Relaxed structures: GeSb2Se2Te2

One point defect at a time was put into GeSb2Se2Te2: Te vacancy (3-fold site); F interstitial. The perfect cell has 28 atoms. Its lattice was held, and the atoms relaxed.

A neutral Te vacancy (3-fold site) in GeSb2Se2Te2 (R3m), 28-atom cell, relaxed in rev-vdW-DF2 (VASP):
{"group": "R3m", "cell": {"a": 8.323, "c": 39.892}, "sites": [["Ge", "3a", 0, 0, 0.4277], ["Ge", "9b", 0.0254, 0.5127, 0.4263], ["Sb", "3a", 0, 0, 0.0056], ["Sb", "3a", 0, 0, 0.5675], ["Sb", "9b", 0.0016, 0.5008, 0.5689], ["Sb", "9b", 0.0043, 0.5022, 0.0055], ["Se", "3a", 0, 0, 0.7185], ["Se", "3a", 0, 0, 0.8653], ["Se", "9b", 0.1669, 0.3338, 0.1986], ["Se", "9b", 0.1696, 0.3392, 0.0441], ["Te", "3a", 0, 0, 0.2898], ["Te", "9b", 0.1674, 0.3348, 0.4655], ["Te", "9b", 0.1679, 0.3358, 0.6223]]}

A neutral F interstitial in GeSb2Se2Te2 (R3m), 28-atom cell, relaxed in rev-vdW-DF2 (VASP):
{"group": "R3m", "cell": {"a": 8.323, "c": 39.892}, "sites": [["F", "3a", 0, 0, 0.506], ["Ge", "3a", 0, 0, 0.4274], ["Ge", "9b", 0.0038, 0.5019, 0.4271], ["Sb", "3a", 0, 0, 0.0008], ["Sb", "3a", 0, 0, 0.5567], ["Sb", "9b", 0.0009, 0.5004, 0.5723], ["Sb", "9b", 0.0027, 0.5014, 0.0072], ["Se", "3a", 0, 0, 0.7119], ["Se", "3a", 0, 0, 0.8663], ["Se", "9b", 0.0003, 0.5001, 0.7109], ["Se", "9b", 0.0334, 0.5167, 0.8666], ["Te", "3a", 0, 0, 0.1296], ["Te", "3a", 0, 0, 0.2901], ["Te", "9b", 0.0107, 0.5054, 0.2891], ["Te", "9b", 0.1695, 0.3389, 0.4634]]}
